Computed properties of Cd8Zn3HgS2Se10 (P1)

This crystal was built from Cd4Hg2SSe5 (Cm; itself made from CdSe by substitution) by replacing 75% of the Hg by Zn in an ordered pattern.

How was it computed?
We optimised the atoms and lattice with plane-wave r2SCAN in our DFT code. For comparison we relaxed it with PBE (our DFT code).

Computing times, on virtual CPUs of a shared Intel Xeon (Granite Rapids) server
Method | k-points | One run
r2SCAN (our DFT code) | 3×3×2 | 3.4 min on 8 CPUs
r2SCAN (VASP) | 3×3×2 | not given
PBE (our DFT code) | 3×3×2 | 3.7 min on 4 CPUs
One run is the wall time to compute the 24-atom cell from scratch, at fixed geometry with those k-points, plus any analysis of its bands, orbitals and charges, which differs between methods.

Spin-orbit coupling is left out of the properties listed below, though the crystal holds Hg. The formation energy's elemental references include the S8 molecule.

Where are the atoms?
The crystal is triclinic (P1). Its primitive cell in POSCAR format:
Cd8Zn3HgS2Se10
1.0
7.8348 -2.107 -0.0102
-0.0019 -8.435 -0.0005
2.6807 4.2176 -9.6989
S Se Cd Zn Hg
2 10 8 3 1
Direct
0.1375 0.8324 0.7355
0.1413 0.336 0.7405
0.4612 0.8316 0.3971
0.4593 0.3346 0.3954
0.3573 0.6879 0.0238
0.3605 0.1558 0.0221
0.0528 0.6552 0.3372
0.0477 0.1601 0.3441
0.8113 0.3311 0.0686
0.7942 0.8323 0.0613
0.6836 0.6775 0.697
0.6939 0.1645 0.6765
0.7826 0.6696 0.224
0.7823 0.1636 0.2252
0.8967 0.8265 0.6086
0.8975 0.3369 0.616
0.4367 0.6696 0.5598
0.4326 0.1706 0.5551
0.1177 0.1587 0.8814
0.1116 0.6675 0.8852
0.2263 0.8338 0.2761
0.225 0.3277 0.2729
0.5504 0.8374 0.9504
0.5467 0.3389 0.9494

What does the calculation predict?
Band gap (eV): r2SCAN gives 1.10, PBE gives 0.55
Formation energy (eV/atom): r2SCAN gives −0.740, PBE gives −0.607
Volume per atom (Å³): r2SCAN gives 26.70, PBE gives 27.55

In r2SCAN the gap is direct in this ordered cell; the valence edge is mainly Se p; the conduction edge is mainly Cd s and Se s.

What is known of its stability?
At 0 K, the machine-learned potential PET-OMat-S+D3(BJ) finds no imaginary vibration at the zone centre.